Relaxed structures: SrHgSn

In SrHgSn, one Sr atom in 8 was replaced by Na, Zr or La. All runs used one cell of 24 atoms, in which the atoms and the lattice relaxed.

SrHgSn (Cmc21), relaxed in r2SCAN (our DFT code):
{"group": "Cmc2_1", "cell": {"a": 4.93, "b": 8.537, "c": 8.361}, "sites": [["Hg", "4a", 0, 0.3333, 0.7954], ["Sn", "4a", 0, 0.3333, 0.2183], ["Sr", "4a", 0, 0.0001, 0.5006]]}

SrHgSn (started in Cmc21), relaxed in HSE06 (our DFT code):
{"group": "P6_3mc", "cell": {"a": 4.948, "c": 8.254}, "sites": [["Hg", "2b", "1/3", "2/3", 0.2024], ["Sn", "2b", "1/3", "2/3", 0.7847], ["Sr", "2a", 0, 0, 0.4986]]}

Na substituting for Sr in SrHgSn (Cmc21), 1 in 8, relaxed in r2SCAN (our DFT code):
24
Lattice="-4.9319 0.0013 -8.1983 4.9319 0.0013 -8.1983 4.9319 -8.536 0.0014" pbc="T T T"
Na 4.932 -8.531 -16.348
Sr 2.485 -4.227 -12.295
Sr 0 -0.023 -12.326
Hg 2.463 -7.103 -10.687
Hg 7.4 -7.103 -10.687
Hg 0 -2.854 -10.59
Hg 4.932 -2.843 -10.564
Sn 4.932 -5.701 -9.979
Sn 0 -5.742 -9.924
Sn -2.495 -1.389 -9.92
Sn 2.495 -1.389 -9.92
Sr 4.932 -8.52 -8.186
Sr 2.472 -4.28 -8.193
Sr 7.392 -4.28 -8.193
Hg 0 -5.758 -6.631
Hg -2.52 -1.389 -6.636
Hg 2.52 -1.389 -6.636
Hg 4.932 -5.692 -6.48
Sn 2.464 -7.113 -5.853
Sn 7.4 -7.113 -5.853
Sn 0 -2.845 -5.946
Sn 4.932 -2.845 -5.876
Sr 2.447 -4.229 -4.096
Sr 0 -0.042 -4.062

Na substituting for Sr in SrHgSn (Cmc21), 1 in 8, relaxed in PBEsol (our DFT code):
24
Lattice="-4.9061 0.0002 -7.9583 4.9061 0.0002 -7.9583 4.9061 -8.4928 0.0003" pbc="T T T"
Na 4.906 -8.491 -15.876
Sr 0 -0.019 -11.969
Sr 2.458 -4.221 -11.933
Hg 2.457 -7.071 -10.38
Hg 7.355 -7.071 -10.38
Hg 0 -2.834 -10.308
Hg 4.906 -2.835 -10.318
Sn 4.906 -5.669 -9.657
Sn 0 -5.71 -9.623
Sn -2.486 -1.388 -9.622
Sn 2.486 -1.388 -9.622
Sr -2.448 -4.248 -7.954
Sr 2.448 -4.248 -7.954
Sr 0 -0.001 -7.95
Hg 0 -5.726 -6.434
Hg -2.505 -1.384 -6.436
Hg 2.505 -1.384 -6.436
Hg 4.906 -5.664 -6.347
Sn 2.455 -7.076 -5.67
Sn 7.357 -7.076 -5.67
Sn 0 -2.831 -5.731
Sn 4.906 -2.834 -5.685
Sr 2.448 -4.221 -3.974
Sr 0 -0.024 -3.939

Na substituting for Sr in SrHgSn (Cmc21), 1 in 8, relaxed in HSE06 (our DFT code):
24
Lattice="-4.9415 0.0014 -8.1626 4.9415 0.0014 -8.1626 4.9415 -8.5502 0.0015" pbc="T T T"
Na 4.942 -8.543 -16.292
Sr 0 -0.019 -12.278
Sr 2.492 -4.236 -12.248
Hg 2.467 -7.116 -10.639
Hg 7.416 -7.116 -10.639
Hg 0 -2.859 -10.554
Hg 4.942 -2.845 -10.52
Sn 0 -5.75 -9.874
Sn 4.942 -5.71 -9.92
Sn -2.499 -1.393 -9.868
Sn 2.499 -1.393 -9.868
Sr 4.942 -8.539 -8.156
Sr 2.472 -4.285 -8.164
Sr 7.411 -4.285 -8.164
Hg 0 -5.772 -6.602
Hg -2.53 -1.389 -6.61
Hg 2.53 -1.389 -6.61
Hg 4.942 -5.701 -6.461
Sn 0 -2.849 -5.912
Sn 2.471 -7.124 -5.815
Sn 7.412 -7.124 -5.815
Sn 4.942 -2.851 -5.835
Sr 2.449 -4.237 -4.085
Sr 0 -0.041 -4.054

Zr substituting for Sr in SrHgSn (Cmc21), 1 in 8, relaxed in r2SCAN (our DFT code):
24
Lattice="-4.9586 -0.0051 -8.1068 4.9586 -0.0051 -8.1068 4.9586 -8.5249 -0.0056" pbc="T T T"
Sr 2.33 -4.143 -12.13
Sr 0 -0.143 -12.12
Hg 2.544 -7.048 -10.66
Hg 7.374 -7.048 -10.66
Hg 4.959 -2.925 -10.585
Hg 0 -2.854 -10.229
Sn 4.959 -5.688 -9.839
Sn 0 -6.021 -9.705
Sn -2.699 -1.274 -9.732
Sn 2.699 -1.274 -9.732
Sr 4.959 -8.515 -8.123
Sr -2.451 -4.262 -8.131
Sr 2.451 -4.262 -8.131
Zr 4.959 -0.183 -8.075
Hg 0 -5.904 -6.594
Hg 4.959 -5.655 -6.579
Hg -2.474 -1.353 -6.526
Hg 2.474 -1.353 -6.526
Sn 4.959 -2.754 -6.041
Sn 0 -2.912 -5.851
Sn 2.489 -7.079 -5.779
Sn 7.428 -7.079 -5.779
Sr 2.628 -4.137 -4.023
Sr 0 -0.028 -4.001

Zr substituting for Sr in SrHgSn (Cmc21), 1 in 8, relaxed in PBEsol (our DFT code):
24
Lattice="-4.9196 -0.0027 -7.8664 4.9196 -0.0027 -7.8664 4.9196 -8.4736 -0.003" pbc="T T T"
Zr 0 -0.083 -15.631
Sr 2.329 -4.149 -11.78
Sr 0 -0.127 -11.772
Hg 2.522 -7.025 -10.315
Hg 7.317 -7.025 -10.315
Hg 4.92 -2.897 -10.292
Hg 0 -2.824 -9.876
Sn 0 -5.912 -9.476
Sn 4.92 -5.653 -9.547
Sn -2.662 -1.29 -9.465
Sn 2.662 -1.29 -9.465
Sr 4.92 -8.467 -7.878
Sr 2.451 -4.243 -7.89
Hg 0 -5.79 -6.378
Hg 4.92 -5.641 -6.364
Hg -2.482 -1.36 -6.353
Hg 2.482 -1.36 -6.353
Sn 4.92 -2.766 -5.81
Sn 0 -2.866 -5.679
Sn 2.453 -7.053 -5.635
Sn 7.386 -7.053 -5.635
Sr 2.59 -4.146 -3.914
Sr 0 -0.016 -3.88
Sr 2.469 -4.24 -0.024

Zr substituting for Sr in SrHgSn (Cmc21), 1 in 8, relaxed in HSE06 (our DFT code):
24
Lattice="-4.9685 -0.0067 -8.049 4.9685 -0.0067 -8.049 4.9685 -8.5594 -0.0072" pbc="T T T"
Sr 2.331 -4.167 -12.056
Sr 0 -0.149 -12.047
Hg 2.547 -7.082 -10.577
Hg 7.39 -7.082 -10.577
Hg 4.968 -2.933 -10.499
Hg 0 -2.874 -10.163
Sn 4.969 -5.708 -9.771
Sn -2.695 -1.282 -9.662
Sn 2.695 -1.282 -9.662
Sn 0 -6.062 -9.611
Sr 4.968 -8.541 -8.073
Sr -2.453 -4.278 -8.08
Sr 2.453 -4.278 -8.08
Zr 4.968 -0.21 -8.058
Hg 0 -5.92 -6.515
Hg 4.969 -5.673 -6.541
Hg -2.476 -1.358 -6.472
Hg 2.476 -1.358 -6.472
Sn 4.968 -2.76 -6.018
Sn 0 -2.915 -5.793
Sn 2.497 -7.111 -5.734
Sn 7.44 -7.111 -5.734
Sr 2.637 -4.16 -4.007
Sr 0 -0.024 -3.977

La substituting for Sr in SrHgSn (Cmc21), 1 in 8, relaxed in r2SCAN (our DFT code):
24
Lattice="-4.9311 0.0006 -8.3269 4.9311 0.0006 -8.3269 4.9311 -8.5518 0.0006" pbc="T T T"
Sr 2.414 -4.281 -12.492
Sr 0 -0.026 -12.464
Hg 4.931 -2.865 -10.87
Hg 2.489 -7.123 -10.76
Hg 7.374 -7.123 -10.76
Hg 0 -2.843 -10.643
Sn 4.931 -5.687 -10.154
Sn 0 -5.739 -10.137
Sn -2.508 -1.411 -10.13
Sn 2.508 -1.411 -10.13
Sr 4.931 -8.527 -8.328
Sr 2.485 -4.284 -8.327
Sr 7.377 -4.284 -8.327
La 4.931 -0.005 -8.321
Hg -2.448 -1.432 -6.654
Hg 2.448 -1.432 -6.654
Hg 0 -5.686 -6.632
Hg 4.931 -5.699 -6.626
Sn 2.444 -7.14 -6.023
Sn 7.418 -7.14 -6.023
Sn 0 -2.85 -5.953
Sn 4.931 -2.822 -6.039
Sr 4.931 -8.517 -4.178
Sr 2.518 -4.281 -4.165

La substituting for Sr in SrHgSn (Cmc21), 1 in 8, relaxed in PBEsol (our DFT code):
24
Lattice="-4.926 0.0001 -7.9415 4.926 0.0001 -7.9415 4.926 -8.5411 0.0001" pbc="T T T"
La 0 -0.006 -15.876
Sr 2.442 -4.276 -11.909
Sr 0 -0.008 -11.889
Hg 2.473 -7.117 -10.309
Hg 7.379 -7.117 -10.309
Hg 4.926 -2.853 -10.347
Hg 0 -2.843 -10.279
Sn 4.926 -5.686 -9.654
Sn 0 -5.724 -9.637
Sn -2.493 -1.411 -9.635
Sn 2.493 -1.411 -9.635
Sr 4.926 -8.522 -7.938
Sr 2.479 -4.277 -7.938
Sr 7.373 -4.277 -7.938
Hg 0 -5.685 -6.355
Hg 4.926 -5.691 -6.354
Hg -2.453 -1.428 -6.366
Hg 2.453 -1.428 -6.366
Sn 2.45 -7.129 -5.702
Sn 7.402 -7.129 -5.702
Sn 0 -2.844 -5.66
Sn 4.926 -2.826 -5.708
Sr 4.926 -8.525 -3.972
Sr 2.484 -4.276 -3.967

La substituting for Sr in SrHgSn (Cmc21), 1 in 8, relaxed in TM (VASP):
24
Lattice="-4.9465 0.0003 -7.8967 4.9465 0.0003 -7.8967 4.9465 -8.5711 0.0003" pbc="T T T"
Sr 2.462 -4.288 -11.85
Sr 0 -0.002 -11.834
Hg 2.481 -7.142 -10.212
Hg 7.412 -7.142 -10.212
Hg 0 -2.856 -10.188
Hg 4.946 -2.862 -10.245
Sn 0 -5.737 -9.626
Sn 4.946 -5.711 -9.624
Sn -2.49 -1.419 -9.621
Sn 2.49 -1.419 -9.621
Sr 4.946 -8.553 -7.897
Sr 2.486 -4.293 -7.9
Sr 7.407 -4.293 -7.9
Hg 0 -5.71 -6.28
Hg 4.946 -5.708 -6.282
Hg -2.466 -1.432 -6.293
Hg 2.466 -1.432 -6.293
Sn 2.466 -7.151 -5.683
Sn 7.427 -7.151 -5.683
Sn 0 -2.855 -5.675
Sn 4.946 -2.837 -5.685
Sr 4.946 -8.565 -3.959
Sr 2.484 -4.288 -3.953
La 0 -0.006 -0.009

La substituting for Sr in SrHgSn (Cmc21), 1 in 8, relaxed in HSE06 (our DFT code):
24
Lattice="-4.9553 0.0004 -8.1893 4.9553 0.0004 -8.1893 4.9553 -8.5967 0.0004" pbc="T T T"
Sr 2.439 -4.304 -12.294
Sr 0 -0.018 -12.272
Hg 4.955 -2.876 -10.676
Hg 2.497 -7.162 -10.594
Hg 7.414 -7.162 -10.594
Hg 0 -2.858 -10.507
Sn 0 -5.766 -9.955
Sn 4.955 -5.719 -9.973
Sn -2.515 -1.419 -9.946
Sn 2.515 -1.419 -9.946
Sr 4.955 -8.571 -8.197
Sr 2.496 -4.307 -8.196
Sr 7.415 -4.307 -8.196
Hg 0 -5.721 -6.52
Hg 4.955 -5.727 -6.537
Hg -2.466 -1.438 -6.547
Hg 2.466 -1.438 -6.547
Sn 2.463 -7.178 -5.902
Sn 7.448 -7.178 -5.902
Sn 0 -2.861 -5.85
Sn 4.955 -2.841 -5.912
Sr 4.955 -8.57 -4.113
Sr 2.516 -4.304 -4.105
La 0 -0.006 -0.007
